Relaxed structures: Y9ZnGa2

In Y9ZnGa2, every Y atom was replaced by Gd, Tb or Lu. Each began in the structure of Y9ZnGa2, and the atoms and the lattice relaxed within its symmetry.

Y9ZnGa2 (Cmmm), relaxed in PBEsol (VASP):
{"group": "Cmmm", "cell": {"a": 4.949, "b": 14.857, "c": 8.698}, "sites": [["Ga", "4j", 0, 0.3354, 0.5], ["Y", "2a", 0, 0, 0], ["Y", "4i", 0, 0.3328, 0], ["Y", "4l", 0, 0.5, 0.2947], ["Y", "8n", 0, 0.1669, 0.2945], ["Zn", "2d", 0, 0, 0.5]]}

Y9ZnGa2 (Cmmm), relaxed in PBEsol+U (our DFT code):
{"group": "Cmmm", "cell": {"a": 4.953, "b": 14.87, "c": 8.703}, "sites": [["Ga", "4j", 0, 0.3354, 0.5], ["Y", "2a", 0, 0, 0], ["Y", "4i", 0, 0.3328, 0], ["Y", "4l", 0, 0.5, 0.2949], ["Y", "8n", 0, 0.1669, 0.2948], ["Zn", "2d", 0, 0, 0.5]]}

Y9ZnGa2 (Cmmm), relaxed in HSE06 (our DFT code):
{"group": "Cmmm", "cell": {"a": 5.036, "b": 15.117, "c": 9.027}, "sites": [["Ga", "4j", 0, 0.3377, 0.5], ["Y", "2a", 0, 0, 0], ["Y", "4i", 0, 0.3316, 0], ["Y", "4l", 0, 0.5, 0.2986], ["Y", "8n", 0, 0.1678, 0.3021], ["Zn", "2d", 0, 0, 0.5]]}

Y9ZnGa2 (Cmmm), relaxed in HISS (our DFT code):
{"group": "Cmmm", "cell": {"a": 5.023, "b": 15.093, "c": 9.135}, "sites": [["Ga", "4j", 0, 0.3385, 0.5], ["Y", "2a", 0, 0, 0], ["Y", "4i", 0, 0.3311, 0], ["Y", "4l", 0, 0.5, 0.3005], ["Y", "8n", 0, 0.1681, 0.3052], ["Zn", "2d", 0, 0, 0.5]]}

Gd9ZnGa2 (Cmmm), spin-polarized, relaxed in PBEsol+U (our DFT code):
{"group": "Cmmm", "cell": {"a": 5.068, "b": 15.212, "c": 8.462}, "sites": [["Ga", "4j", 0, 0.3352, 0.5], ["Gd", "2a", 0, 0, 0], ["Gd", "4i", 0, 0.3333, 0], ["Gd", "4l", 0, 0.5, 0.2941], ["Gd", "8n", 0, 0.1667, 0.2943], ["Zn", "2d", 0, 0, 0.5]]}

Gd9ZnGa2 (Cmmm), spin-polarized, relaxed in r2SCAN (our DFT code):
{"group": "Cmmm", "cell": {"a": 5.226, "b": 15.73, "c": 8.409}, "sites": [["Ga", "4j", 0, 0.3367, 0.5], ["Gd", "2a", 0, 0, 0], ["Gd", "4i", 0, 0.3334, 0], ["Gd", "4l", 0, 0.5, 0.2953], ["Gd", "8n", 0, 0.1668, 0.2969], ["Zn", "2d", 0, 0, 0.5]]}

Gd9ZnGa2 (Cmmm), spin-polarized, relaxed in HSE06 (our DFT code):
{"group": "Cmmm", "cell": {"a": 5.236, "b": 15.784, "c": 8.552}, "sites": [["Ga", "4j", 0, 0.3372, 0.5], ["Gd", "2a", 0, 0, 0], ["Gd", "4i", 0, 0.3332, 0], ["Gd", "4l", 0, 0.5, 0.2947], ["Gd", "8n", 0, 0.1673, 0.2966], ["Zn", "2d", 0, 0, 0.5]]}

Gd9ZnGa2 (Cmmm), spin-polarized, relaxed in HISS (our DFT code):
{"group": "Cmmm", "cell": {"a": 5.26, "b": 15.821, "c": 8.511}, "sites": [["Ga", "4j", 0, 0.3376, 0.5], ["Gd", "2a", 0, 0, 0], ["Gd", "4i", 0, 0.3331, 0], ["Gd", "4l", 0, 0.5, 0.294], ["Gd", "8n", 0, 0.1675, 0.2963], ["Zn", "2d", 0, 0, 0.5]]}

Lu9ZnGa2 (Cmmm), relaxed in PBEsol+U (our DFT code):
{"group": "Cmmm", "cell": {"a": 4.773, "b": 14.317, "c": 8.469}, "sites": [["Ga", "4j", 0, 0.335, 0.5], ["Lu", "2a", 0, 0, 0], ["Lu", "4i", 0, 0.3332, 0], ["Lu", "4l", 0, 0.5, 0.2873], ["Lu", "8n", 0, 0.1664, 0.2868], ["Zn", "2d", 0, 0, 0.5]]}

Lu9ZnGa2 (Cmmm), relaxed in r2SCAN (our DFT code):
{"group": "Cmmm", "cell": {"a": 4.839, "b": 14.512, "c": 8.616}, "sites": [["Ga", "4j", 0, 0.3366, 0.5], ["Lu", "2a", 0, 0, 0], ["Lu", "4i", 0, 0.3327, 0], ["Lu", "4l", 0, 0.5, 0.2907], ["Lu", "8n", 0, 0.1668, 0.2923], ["Zn", "2d", 0, 0, 0.5]]}

Lu9ZnGa2 (Cmmm), relaxed in HSE06 (our DFT code):
{"group": "Cmmm", "cell": {"a": 4.901, "b": 14.7, "c": 8.736}, "sites": [["Ga", "4j", 0, 0.3375, 0.5], ["Lu", "2a", 0, 0, 0], ["Lu", "4i", 0, 0.3324, 0], ["Lu", "4l", 0, 0.5, 0.2912], ["Lu", "8n", 0, 0.1673, 0.2942], ["Zn", "2d", 0, 0, 0.5]]}

Lu9ZnGa2 (Cmmm), relaxed in HISS (our DFT code):
{"group": "Cmmm", "cell": {"a": 4.885, "b": 14.662, "c": 8.805}, "sites": [["Ga", "4j", 0, 0.3383, 0.5], ["Lu", "2a", 0, 0, 0], ["Lu", "4i", 0, 0.3318, 0], ["Lu", "4l", 0, 0.5, 0.2934], ["Lu", "8n", 0, 0.1677, 0.2975], ["Zn", "2d", 0, 0, 0.5]]}

Lu9ZnGa2 (Cmmm), held on the lattice of Y9ZnGa2, relaxed in PBEsol (VASP):
{"group": "Cmmm", "cell": {"a": 4.949, "b": 14.857, "c": 8.699}, "sites": [["Ga", "4j", 0, 0.336, 0.5], ["Lu", "2a", 0, 0, 0], ["Lu", "4i", 0, 0.3332, 0], ["Lu", "4l", 0, 0.5, 0.2907], ["Lu", "8n", 0, 0.1667, 0.2916], ["Zn", "2d", 0, 0, 0.5]]}

Lu9ZnGa2 (Cmmm), held on the lattice of Y9ZnGa2, relaxed in PBEsol+U (our DFT code):
{"group": "Cmmm", "cell": {"a": 4.953, "b": 14.869, "c": 8.704}, "sites": [["Ga", "4j", 0, 0.336, 0.5], ["Lu", "2a", 0, 0, 0], ["Lu", "4i", 0, 0.3332, 0], ["Lu", "4l", 0, 0.5, 0.291], ["Lu", "8n", 0, 0.1667, 0.2918], ["Zn", "2d", 0, 0, 0.5]]}

Lu9ZnGa2 (Cmmm), held on the lattice of Y9ZnGa2, relaxed in r2SCAN (our DFT code):
{"group": "Cmmm", "cell": {"a": 5.023, "b": 15.074, "c": 8.997}, "sites": [["Ga", "4j", 0, 0.3376, 0.5], ["Lu", "2a", 0, 0, 0], ["Lu", "4i", 0, 0.3326, 0], ["Lu", "4l", 0, 0.5, 0.295], ["Lu", "8n", 0, 0.1672, 0.2976], ["Zn", "2d", 0, 0, 0.5]]}

Lu9ZnGa2 (Cmmm), held on the lattice of Y9ZnGa2, relaxed in HSE06 (our DFT code):
{"group": "Cmmm", "cell": {"a": 5.035, "b": 15.115, "c": 9.029}, "sites": [["Ga", "4j", 0, 0.3382, 0.5], ["Lu", "2a", 0, 0, 0], ["Lu", "4i", 0, 0.3322, 0], ["Lu", "4l", 0, 0.5, 0.2943], ["Lu", "8n", 0, 0.1676, 0.298], ["Zn", "2d", 0, 0, 0.5]]}

Lu9ZnGa2 (Cmmm), held on the lattice of Y9ZnGa2, relaxed in HISS (our DFT code):
{"group": "Cmmm", "cell": {"a": 5.024, "b": 15.095, "c": 9.132}, "sites": [["Ga", "4j", 0, 0.3392, 0.5], ["Lu", "2a", 0, 0, 0], ["Lu", "4i", 0, 0.3315, 0], ["Lu", "4l", 0, 0.5, 0.2962], ["Lu", "8n", 0, 0.1681, 0.3009], ["Zn", "2d", 0, 0, 0.5]]}
